Relaxed structures: Hf3S4Te2

In Hf3S4Te2, every Hf atom was replaced by Ti or Zr. Each began in the structure of Hf3S4Te2, and the atoms and the lattice relaxed within its symmetry.

Hf3S4Te2 (P-3m1), relaxed in r2SCAN+D3(BJ) (VASP):
{"group": "P-3m1", "cell": {"a": 3.722, "c": 18.656}, "sites": [["Hf", "1b", 0, 0, 0.5], ["Hf", "2c", 0, 0, 0.1512], ["S", "2d", "1/3", "2/3", 0.5746], ["S", "2d", "1/3", "2/3", 0.9194], ["Te", "2d", "1/3", "2/3", 0.253]]}

Hf3S4Te2 (P-3m1), relaxed in rev-vdW-DF2 (VASP):
{"group": "P-3m1", "cell": {"a": 3.702, "c": 18.575}, "sites": [["Hf", "1b", 0, 0, 0.5], ["Hf", "2c", 0, 0, 0.1513], ["S", "2d", "1/3", "2/3", 0.5764], ["S", "2d", "1/3", "2/3", 0.9209], ["Te", "2d", "1/3", "2/3", 0.2556]]}

Ti3S4Te2 (P-3m1), relaxed in r2SCAN+D3(BJ) (VASP):
{"group": "P-3m1", "cell": {"a": 3.51, "c": 18.256}, "sites": [["S", "2d", "1/3", "2/3", 0.5751], ["S", "2d", "1/3", "2/3", 0.9204], ["Te", "2d", "1/3", "2/3", 0.2525], ["Ti", "1b", 0, 0, 0.5], ["Ti", "2c", 0, 0, 0.1485]]}

Ti3S4Te2 (P-3m1), relaxed in rev-vdW-DF2 (VASP):
{"group": "P-3m1", "cell": {"a": 3.495, "c": 18.196}, "sites": [["S", "2d", "1/3", "2/3", 0.5764], ["S", "2d", "1/3", "2/3", 0.9212], ["Te", "2d", "1/3", "2/3", 0.2548], ["Ti", "1b", 0, 0, 0.5], ["Ti", "2c", 0, 0, 0.149]]}

Zr3S4Te2 (P-3m1), relaxed in r2SCAN+D3(BJ) (VASP) (doubtful):
{"group": "P-3m1", "cell": {"a": 3.763, "c": 18.594}, "sites": [["S", "2d", "1/3", "2/3", 0.5755], ["S", "2d", "1/3", "2/3", 0.92], ["Te", "2d", "1/3", "2/3", 0.2546], ["Zr", "1b", 0, 0, 0.5], ["Zr", "2c", 0, 0, 0.1509]]}

Zr3S4Te2 (P-3m1), relaxed in rev-vdW-DF2 (VASP):
{"group": "P-3m1", "cell": {"a": 3.736, "c": 18.528}, "sites": [["S", "2d", "1/3", "2/3", 0.5772], ["S", "2d", "1/3", "2/3", 0.9213], ["Te", "2d", "1/3", "2/3", 0.2571], ["Zr", "1b", 0, 0, 0.5], ["Zr", "2c", 0, 0, 0.1512]]}

Ti3S4Te2 (P-3m1), held on the lattice of Hf3S4Te2, relaxed in r2SCAN+D3(BJ) (VASP):
{"group": "P-3m1", "cell": {"a": 3.721, "c": 18.654}, "sites": [["S", "2d", "1/3", "2/3", 0.5687], ["S", "2d", "1/3", "2/3", 0.9128], ["Te", "2d", "1/3", "2/3", 0.2468], ["Ti", "1b", 0, 0, 0.5], ["Ti", "2c", 0, 0, 0.1485]]}

Ti3S4Te2 (P-3m1), held on the lattice of Hf3S4Te2, relaxed in rev-vdW-DF2 (VASP):
{"group": "P-3m1", "cell": {"a": 3.702, "c": 18.574}, "sites": [["S", "2d", "1/3", "2/3", 0.5701], ["S", "2d", "1/3", "2/3", 0.9118], ["Te", "2d", "1/3", "2/3", 0.2507], ["Ti", "1b", 0, 0, 0.5], ["Ti", "2c", 0, 0, 0.1502]]}
